Relaxed structures: Sc4Pd2CuGa

One point defect at a time was put into Sc4Pd2CuGa: Pd-on-Sc antisite (8-fold site); Cu-on-Ga antisite. The perfect cell has 32 atoms. Its lattice was held, and the atoms relaxed.

Sc4Pd2CuGa (R-3m), relaxed in r2SCAN+SOC:
{"group": "R-3m", "cell": {"a": 4.659, "c": 22.861}, "sites": [["Cu", "3a", 0, 0, 0], ["Ga", "3b", 0, 0, 0.5], ["Pd", "6c", 0, 0, 0.2472], ["Sc", "6c", 0, 0, 0.122], ["Sc", "6c", 0, 0, 0.3726]]}

A neutral Pd-on-Sc antisite (8-fold site) in Sc4Pd2CuGa (R-3m), 32-atom cell, relaxed in r2SCAN:
{"group": "R3m", "cell": {"a": 9.319, "c": 22.856}, "sites": [["Cu", "3a", 0, 0, 0.9893], ["Cu", "9b", 0.1716, 0.3433, 0.3376], ["Ga", "3a", 0, 0, 0.495], ["Ga", "9b", 0.1826, 0.3651, 0.8323], ["Pd", "3a", 0, 0, 0.1126], ["Pd", "3a", 0, 0, 0.2417], ["Pd", "3a", 0, 0, 0.7461], ["Pd", "9b", 0.1723, 0.3446, 0.5875], ["Pd", "9b", 0.1778, 0.3557, 0.0856], ["Sc", "3a", 0, 0, 0.3698], ["Sc", "3a", 0, 0, 0.6269], ["Sc", "3a", 0, 0, 0.873], ["Sc", "9b", 0.1695, 0.339, 0.9595], ["Sc", "9b", 0.1696, 0.3393, 0.4576], ["Sc", "9b", 0.1698, 0.3395, 0.2121], ["Sc", "9b", 0.1771, 0.3542, 0.7096]]}

A neutral Pd-on-Sc antisite (8-fold site) in Sc4Pd2CuGa (R-3m), 32-atom cell, relaxed in PBEsol:
{"group": "R3m", "cell": {"a": 9.242, "c": 22.666}, "sites": [["Cu", "3a", 0, 0, 0.9888], ["Cu", "9b", 0.1719, 0.3438, 0.338], ["Ga", "3a", 0, 0, 0.4941], ["Ga", "9b", 0.1842, 0.3683, 0.8323], ["Pd", "3a", 0, 0, 0.1112], ["Pd", "3a", 0, 0, 0.2404], ["Pd", "3a", 0, 0, 0.7452], ["Pd", "9b", 0.1728, 0.3457, 0.5873], ["Pd", "9b", 0.1777, 0.3555, 0.0866], ["Sc", "3a", 0, 0, 0.3695], ["Sc", "3a", 0, 0, 0.6265], ["Sc", "3a", 0, 0, 0.8724], ["Sc", "9b", 0.1698, 0.3396, 0.9597], ["Sc", "9b", 0.1701, 0.3402, 0.4579], ["Sc", "9b", 0.1704, 0.3408, 0.2126], ["Sc", "9b", 0.1768, 0.3537, 0.7095]]}

A neutral Pd-on-Sc antisite (8-fold site) in Sc4Pd2CuGa (R-3m), 32-atom cell, relaxed in r2SCAN+SOC:
{"group": "R3m", "cell": {"a": 9.318, "c": 22.861}, "sites": [["Cu", "3a", 0, 0, 0.0107], ["Cu", "9b", 0.01, 0.505, 0.9957], ["Ga", "3a", 0, 0, 0.505], ["Ga", "9b", 0.0318, 0.5159, 0.501], ["Pd", "3a", 0, 0, 0.2539], ["Pd", "3a", 0, 0, 0.7583], ["Pd", "3a", 0, 0, 0.8873], ["Pd", "9b", 0.0112, 0.5056, 0.7459], ["Pd", "9b", 0.0222, 0.5111, 0.2477], ["Sc", "3a", 0, 0, 0.1269], ["Sc", "3a", 0, 0, 0.3731], ["Sc", "3a", 0, 0, 0.6302], ["Sc", "9b", 0.0058, 0.5029, 0.3738], ["Sc", "9b", 0.006, 0.503, 0.8758], ["Sc", "9b", 0.0062, 0.5031, 0.1212], ["Sc", "9b", 0.0209, 0.5105, 0.6237]]}

A neutral Cu-on-Ga antisite in Sc4Pd2CuGa (R-3m), 32-atom cell, relaxed in r2SCAN:
{"group": "R-3m", "cell": {"a": 9.319, "c": 22.856}, "sites": [["Cu", "3a", 0, 0, 0], ["Cu", "3b", 0, 0, 0.5], ["Cu", "9d", 0, 0.5, 0.5], ["Ga", "9e", 0, 0.5, 0], ["Pd", "6c", 0, 0, 0.2531], ["Pd", "18h", 0.0028, 0.5014, 0.2516], ["Sc", "6c", 0, 0, 0.1257], ["Sc", "6c", 0, 0, 0.3775], ["Sc", "18h", 0.0017, 0.5008, 0.8727], ["Sc", "18h", 0.0057, 0.5028, 0.623]]}

A neutral Cu-on-Ga antisite in Sc4Pd2CuGa (R-3m), 32-atom cell, relaxed in PBEsol:
{"group": "R-3m", "cell": {"a": 9.242, "c": 22.666}, "sites": [["Cu", "3a", 0, 0, 0], ["Cu", "3b", 0, 0, 0.5], ["Cu", "9e", 0, 0.5, 0], ["Ga", "9d", 0, 0.5, 0.5], ["Pd", "6c", 0, 0, 0.2465], ["Pd", "18h", 0.0031, 0.5016, 0.7518], ["Sc", "6c", 0, 0, 0.1225], ["Sc", "6c", 0, 0, 0.3742], ["Sc", "18h", 0.0019, 0.5009, 0.3727], ["Sc", "18h", 0.0056, 0.5028, 0.1229]]}

A neutral Cu-on-Ga antisite in Sc4Pd2CuGa (R-3m), 32-atom cell, relaxed in r2SCAN+SOC:
{"group": "R-3m", "cell": {"a": 9.318, "c": 22.861}, "sites": [["Cu", "3a", 0, 0, 0], ["Cu", "3b", 0, 0, 0.5], ["Cu", "9e", 0, 0.5, 0], ["Ga", "9d", 0, 0.5, 0.5], ["Pd", "6c", 0, 0, 0.247], ["Pd", "18h", 0.0027, 0.5014, 0.7516], ["Sc", "6c", 0, 0, 0.1226], ["Sc", "6c", 0, 0, 0.3743], ["Sc", "18h", 0.0018, 0.5009, 0.3728], ["Sc", "18h", 0.0055, 0.5027, 0.123]]}
